Relaxed structures: KZnF3

A uniaxial stress strained KZnF3 along [001]. Positive strain is tensile. The atoms and the rest of the lattice relaxed, so that the only stress is the imposed one.

KZnF3 (Pm-3m), -0.8% uniaxial strain along [001], relaxed in PBE:
{"group": "P4/mmm", "cell": {"a": 4.137, "c": 4.095}, "sites": [["F", "1c", 0.5, 0.5, 0], ["F", "2e", 0, 0.5, 0.5], ["K", "1a", 0, 0, 0], ["Zn", "1d", 0.5, 0.5, 0.5]]}

KZnF3 (Pm-3m), -0.8% uniaxial strain along [001], relaxed in r2SCAN:
{"group": "P4/mmm", "cell": {"a": 4.055, "c": 4.014}, "sites": [["F", "1c", 0.5, 0.5, 0], ["F", "2e", 0, 0.5, 0.5], ["K", "1a", 0, 0, 0], ["Zn", "1d", 0.5, 0.5, 0.5]]}

KZnF3 (Pm-3m), -1.6% uniaxial strain along [001], relaxed in PBE:
{"group": "P4/mmm", "cell": {"a": 4.147, "c": 4.062}, "sites": [["F", "1c", 0.5, 0.5, 0], ["F", "2e", 0, 0.5, 0.5], ["K", "1a", 0, 0, 0], ["Zn", "1d", 0.5, 0.5, 0.5]]}

KZnF3 (Pm-3m), -1.6% uniaxial strain along [001], relaxed in r2SCAN:
{"group": "P4/mmm", "cell": {"a": 4.065, "c": 3.982}, "sites": [["F", "1c", 0.5, 0.5, 0], ["F", "2e", 0, 0.5, 0.5], ["K", "1a", 0, 0, 0], ["Zn", "1d", 0.5, 0.5, 0.5]]}

KZnF3 (Pm-3m), -2.4% uniaxial strain along [001], relaxed in PBE:
{"group": "P4/mmm", "cell": {"a": 4.158, "c": 4.029}, "sites": [["F", "1c", 0.5, 0.5, 0], ["F", "2e", 0, 0.5, 0.5], ["K", "1a", 0, 0, 0], ["Zn", "1d", 0.5, 0.5, 0.5]]}

KZnF3 (Pm-3m), -2.4% uniaxial strain along [001], relaxed in r2SCAN:
{"group": "P4/mmm", "cell": {"a": 4.075, "c": 3.949}, "sites": [["F", "1c", 0.5, 0.5, 0], ["F", "2e", 0, 0.5, 0.5], ["K", "1a", 0, 0, 0], ["Zn", "1d", 0.5, 0.5, 0.5]]}

KZnF3 (Pm-3m), -2.4% uniaxial strain along [001], other dimensions held, relaxed in PBE:
{"group": "P4/mmm", "cell": {"a": 4.128, "c": 4.029}, "sites": [["F", "1c", 0.5, 0.5, 0], ["F", "2e", 0, 0.5, 0.5], ["K", "1a", 0, 0, 0], ["Zn", "1d", 0.5, 0.5, 0.5]]}

KZnF3 (Pm-3m), -2.4% uniaxial strain along [001], other dimensions held, relaxed in r2SCAN:
{"group": "P4/mmm", "cell": {"a": 4.046, "c": 3.949}, "sites": [["F", "1c", 0.5, 0.5, 0], ["F", "2e", 0, 0.5, 0.5], ["K", "1a", 0, 0, 0], ["Zn", "1d", 0.5, 0.5, 0.5]]}
